Relaxed structures: Rb2TiCl6

In Rb2TiCl6, every Ti atom was replaced by Zr, Sn or Hf. Each began in the structure of Rb2TiCl6, and the atoms and the lattice relaxed within its symmetry.

Rb2TiCl6 (P-3m1), relaxed in r2SCAN-L (VASP):
{"group": "P-3m1", "cell": {"a": 6.906, "c": 5.753}, "sites": [["Cl", "6i", 0.1614, 0.3227, 0.2325], ["Rb", "2d", "1/3", "2/3", 0.743], ["Ti", "1a", 0, 0, 0]]}

Rb2ZrCl6 (P-3m1), relaxed in r2SCAN (our DFT code):
{"group": "P-3m1", "cell": {"a": 7.151, "c": 5.905}, "sites": [["Cl", "6i", 0.165, 0.33, 0.2363], ["Rb", "2d", "1/3", "2/3", 0.7426], ["Zr", "1a", 0, 0, 0]]}

Rb2ZrCl6 (P-3m1), relaxed in PBEsol (our DFT code):
{"group": "P-3m1", "cell": {"a": 7.073, "c": 5.861}, "sites": [["Cl", "6i", 0.1655, 0.3311, 0.2371], ["Rb", "2d", "1/3", "2/3", 0.7486], ["Zr", "1a", 0, 0, 0]]}

Rb2ZrCl6 (P-3m1), relaxed in r2SCAN-L (VASP):
{"group": "P-3m1", "cell": {"a": 7.079, "c": 5.812}, "sites": [["Cl", "6i", 0.1664, 0.3328, 0.2393], ["Rb", "2d", "1/3", "2/3", 0.7418], ["Zr", "1a", 0, 0, 0]]}

Rb2SnCl6 (P-3m1), relaxed in PBEsol (our DFT code):
{"group": "P-3m1", "cell": {"a": 7.055, "c": 6.047}, "sites": [["Cl", "6i", 0.1655, 0.331, 0.2282], ["Rb", "2d", "1/3", "2/3", 0.7675], ["Sn", "1a", 0, 0, 0]]}

Rb2SnCl6 (P-3m1), relaxed in r2SCAN-L (VASP):
{"group": "P-3m1", "cell": {"a": 7.046, "c": 5.894}, "sites": [["Cl", "6i", 0.1661, 0.3322, 0.2334], ["Rb", "2d", "1/3", "2/3", 0.7504], ["Sn", "1a", 0, 0, 0]]}

Rb2HfCl6 (P-3m1), relaxed in PBEsol (our DFT code):
{"group": "P-3m1", "cell": {"a": 7.055, "c": 5.873}, "sites": [["Cl", "6i", 0.1648, 0.3295, 0.2353], ["Hf", "1a", 0, 0, 0], ["Rb", "2d", "1/3", "2/3", 0.7502]]}

Rb2HfCl6 (P-3m1), relaxed in r2SCAN-L (VASP):
{"group": "P-3m1", "cell": {"a": 7.049, "c": 5.813}, "sites": [["Cl", "6i", 0.1653, 0.3305, 0.2373], ["Hf", "1a", 0, 0, 0], ["Rb", "2d", "1/3", "2/3", 0.7418]]}

Rb2HfCl6 (P-3m1), held on the lattice of Rb2TiCl6, relaxed in r2SCAN (our DFT code):
{"group": "P-3m1", "cell": {"a": 6.979, "c": 5.858}, "sites": [["Cl", "6i", 0.1664, 0.3329, 0.2374], ["Hf", "1a", 0, 0, 0], ["Rb", "2d", "1/3", "2/3", 0.7396]]}

Rb2HfCl6 (P-3m1), held on the lattice of Rb2TiCl6, relaxed in PBEsol (our DFT code):
{"group": "P-3m1", "cell": {"a": 6.901, "c": 5.81}, "sites": [["Cl", "6i", 0.1673, 0.3346, 0.2387], ["Hf", "1a", 0, 0, 0], ["Rb", "2d", "1/3", "2/3", 0.7442]]}

Rb2HfCl6 (P-3m1), held on the lattice of Rb2TiCl6, relaxed in r2SCAN-L (VASP):
{"group": "P-3m1", "cell": {"a": 6.906, "c": 5.754}, "sites": [["Cl", "6i", 0.1675, 0.335, 0.2406], ["Hf", "1a", 0, 0, 0], ["Rb", "2d", "1/3", "2/3", 0.7402]]}
